Monoclinic Ba2BiSbS6 from first principles

The starting structure is that of Ba2BiSbO6 (C2/m), with O replaced by S.

PBE: plane-wave DFT (GPAW), gave the structure
SevenNet-0: machine-learned potential, relaxed for itself

Computing times, on virtual CPUs of a shared server
Method | k-points | One run
PBE (GPAW) | 6×6×5 | 2.5 min on 6 CPUs
SevenNet-0 | n/a | under 1 s on 1 CPU
One run is the wall time to compute the 10-atom cell from scratch, at fixed geometry with those k-points, plus any analysis of its bands, orbitals and charges, which differs between methods.

A machine-learned potential finds that this structure, once disturbed, distorts and gains at least 10 meV per atom. The density of states is a broadened average over interpolated bands, and can be 20% or more from the value at the Fermi level itself. The orbitals' densities at the program's own Fermi level add up to more than the PBE density of states. Two such values in three are over 10% too low, and some by half. The formation energy's elemental references include the S8 molecule.

The crystal is monoclinic (C2/m). Its primitive cell in POSCAR format:
Ba2BiSbS6
1.0
6.2449 -3.5997 -0.0027
6.2449 3.5997 -0.0027
-4.1844 0 6.1581
S Sb Ba Bi
6 1 2 1
Direct
0.6884 0.199 0.6792
0.801 0.3116 0.3208
0.3116 0.801 0.3208
0.199 0.6884 0.6792
0.2632 0.2632 0.1729
0.7368 0.7368 0.8271
0.5 0.5 0.5
0.7538 0.7538 0.2654
0.2462 0.2462 0.7346
0 0 0

At 0 K, SevenNet-0 finds it unstable against strain.

Formation energy (eV/atom): PBE gives −0.934, SevenNet-0 gives −0.983
Volume per atom (Å³): PBE gives 27.68, SevenNet-0 gives 27.58
Density of states at E_F (states/eV per atom): PBE gives 0.13

It has no band gap in PBE, and the states at the Fermi level are mainly S p.